Monoclinic YNb2O6 from first principles

The starting structure is a calculated one from the Alexandria database (agm002301893).

Our DFT code relaxed the cell in r2SCAN, with our DFT code's soft PAW datasets, plane waves to 500 eV, Gaussian smearing of 0.1 eV. That geometry also served for the hybrid HSE06 (our DFT code). A copy was also relaxed with PBEsol (our DFT code) and the machine-learned potential SevenNet-0.

Computing times, on virtual CPUs of a shared AMD EPYC server
Method | k-points | One run
r2SCAN (our DFT code) | 9×9×5 | 72 s on 1 CPU
r2SCAN (VASP) | 9×9×5 | not given
PBEsol (our DFT code) | 9×9×5 | 40 s on 1 CPU
r2SCAN+D3(BJ) (our DFT code) | 9×9×5 | 57 s on 1 CPU
HSE06 (our DFT code) | 9×9×5 | 98 s on 6 CPUs
HISS (our DFT code) | 9×9×5 | 83 s on 6 CPUs
SevenNet-0 | n/a | under 1 s on 1 CPU
PBEsol+DMFT (w2dynamics) | 10×10×10 | not given
One run is the wall time to compute the 9-atom cell from scratch, at fixed geometry with those k-points, plus any analysis of its bands, orbitals and charges, which differs between methods. DMFT's k-points and times are for primitive cells, which can have fewer atoms, and one run covers its bands and all the iterations of its loop.

HSE06 tends to make a metal's bands too wide and its moments too large, so a GGA is often nearer to measurement. The density of states is a broadened average over interpolated bands, and can be 20% or more from the value at the Fermi level itself.

The crystal is monoclinic (C2/m). Its primitive cell in POSCAR format:
YNb2O6
1.0
5.0587 -1.9164 0.0044
5.0587 1.9164 0.0044
-3.2506 0 6.3034
O Y Nb
6 1 2
Direct
0.0224 0.0224 0.6956
0.9776 0.9776 0.3044
0.2853 0.2853 0.4124
0.7147 0.7147 0.5876
0.3515 0.3515 0.8917
0.6485 0.6485 0.1083
0 0 0
0.1789 0.1789 0.6237
0.8211 0.8211 0.3763

Formation energy (eV/atom): r2SCAN gives −3.135, PBEsol gives −2.938, SevenNet-0 gives −2.836
Volume per atom (Å³): r2SCAN gives 13.59, PBEsol gives 13.41, SevenNet-0 gives 14.01
Bulk modulus (GPa): PBEsol gives 134, SevenNet-0 gives 103
Density of states at E_F (states/eV per atom): r2SCAN gives 0.44, HSE06 gives 0.27, PBEsol gives 0.49
Shear modulus (GPa): PBEsol gives 50, SevenNet-0 gives 28
Debye temperature from elasticity (K): PBEsol gives 439, SevenNet-0 gives 334

It has no band gap in r2SCAN, and the states at the Fermi level are mainly Nb d. It has none in HSE06 or HISS either. Dynamical mean-field theory (PBEsol+DMFT in w2dynamics; U = 3.1 eV and J = 0.48 eV on Nb d; a static U of 8 eV on O p) describes the paramagnet at 600 K. Such results depend on U and J, and some true Mott insulators stay metals. The paramagnet is a metal whose quasiparticles are damped, so its mass enhancement is rough. It has a mass enhancement of 1.5 and no large unscreened d moment.

At 0 K, PBEsol finds no imaginary vibration at the zone centre, though SevenNet-0 finds it unstable, with imaginary vibration in a supercell of 72 atoms (down to 45i cm⁻¹).